Crystal record: Pb2TiS3Se3 (P3m1)

This crystal was derived from Sn2GeS3Se3 (P3m1; itself made from SnSe2 by substitution) by replacing Ge by Ti, then replacing Sn by Pb.

Method
Structure relaxed by r2SCAN+D3(BJ) in our DFT code. Also run on that structure: the hybrid HSE06+D3(BJ) (VASP).

Computing times, on virtual CPUs of a shared AMD EPYC server
Method | k-points | One run
r2SCAN+D3(BJ) (our DFT code) | 9×9×2 | 87 s on 1 CPU
SCAN (VASP) | 9×9×2 | not given
HSE06+D3(BJ) (VASP) | 8×8×2 | not given
PBEsol+DMFT (w2dynamics) | 10×10×2 | not given
One run is the wall time to compute the 9-atom cell from scratch, at fixed geometry with those k-points, plus any analysis of its bands, orbitals and charges, which differs between methods. HSE06+D3(BJ) (VASP) takes its exact exchange from every second k-point along each axis. DMFT's k-points and times are for primitive cells, which can have fewer atoms, and one run covers its bands and all the iterations of its loop.

A machine-learned potential finds that this structure, once disturbed, distorts and gains at least 78 meV per atom. Spin-orbit coupling is left out of the properties listed below, though the crystal holds Pb. The formation energy's elemental references include the S8 molecule.

Properties
Property | r2SCAN+D3(BJ) | HSE06+D3(BJ)
Band gap (eV) | 0.02 | 0.38
Formation energy (eV/atom) | −0.521 | n/a
Volume per atom (Å³) | 24.23 | n/a

Local-orbital LDA in the program CP2K disagrees on the volume per atom, giving 22.08 Å³. Dynamical mean-field theory (PBEsol+DMFT in w2dynamics; U = 3.7 eV and J = 0.57 eV on Ti d; a static U of 3 eV on S p and 3 eV on Se p) describes the paramagnet at 600 K. Such results depend on U and J, and some true Mott insulators stay metals. The paramagnet is a Fermi liquid. It has a mass enhancement of 1.0 and no large unscreened d moment.

Stability
At 0 K, r2SCAN+D3(BJ) finds no imaginary vibration at the zone centre, though rVV10 in our DFT code finds it unstable, with imaginary vibration at the zone centre (down to 34i cm⁻¹).

Structure
The crystal is trigonal (P3m1). Its primitive cell in JSON:
{"lattice_angstrom": [[3.7568, 0.0, 0.0], [-1.8784, 3.2535, 0.0], [0.0, 0.0, 17.8433]], "species": ["S", "S", "S", "Ti", "Se", "Se", "Se", "Pb", "Pb"], "fractional": [[0.6667, 0.3333, 0.2628], [0.6667, 0.3333, 0.5713], [0.6667, 0.3333, 0.913], [0.0, 0.0, 0.3298], [0.3333, 0.6667, 0.0964], [0.3333, 0.6667, 0.4127], [0.3333, 0.6667, 0.7547], [0.0, 0.0, 0.0006], [0.0, 0.0, 0.6587]]}